Crystal record: GaInBi2 (P3m1)

This crystal was built from GaAlSb2 (P3m1; itself made from GaSb by substitution) by replacing Sb by Bi, then replacing Al by In.

Structure relaxed by PBE in the program Quantum ESPRESSO. Relaxed separately: the machine-learned potential PET-MAD-S 1.6 and LDA (GPAW).

Computing times, on virtual CPUs of a shared server
Method | k-points | One run
PBE (Quantum ESPRESSO) | 9×9×5 | not given
LDA (GPAW) | 9×9×5 | 2 min on 2 CPUs
r2SCAN (GPAW) | 9×9×5 | 3.4 min on 4 CPUs
HSE06+D3(BJ) (VASP) | 5×5×3 | not given
PET-MAD-S 1.6 | n/a | under 1 s on 1 CPU
One run is the wall time to compute the 4-atom cell from scratch, at fixed geometry with those k-points, plus any analysis of its bands, orbitals and charges, which differs between methods.

The density of states is a broadened average over interpolated bands, and can be 20% or more from the value at the Fermi level itself. The orbitals' densities at the program's own Fermi level add up to more than the PBE density of states. Two such values in three are over 10% too low, and some by half.

Formation energy (eV/atom): PBE gives 0.039, PET-MAD-S 1.6 gives −0.030, LDA gives 0.059
Volume per atom (Å³): PBE gives 36.67, PET-MAD-S 1.6 gives 35.27, LDA gives 33.38
Bulk modulus (GPa): PET-MAD-S 1.6 gives 37
Density of states at E_F (states/eV per atom): PBE gives 0.10, LDA gives 0.09

It has no band gap in PBE, and the states at the Fermi level are mainly Bi p.

At 0 K, PET-MAD-S 1.6 finds no imaginary vibration in a supercell of 32 atoms. In PBE it is unstable against its elements.

The crystal is trigonal (P3m1). Its primitive cell in extended XYZ format, in Å:
4
Lattice="4.6841 0 0 -2.3421 4.0566 0 0 0 7.7202" pbc="T T T"
In 2.342 1.352 0.02
Ga 0 0 3.85
Bi 0 0 6.652
Bi 2.342 1.352 2.987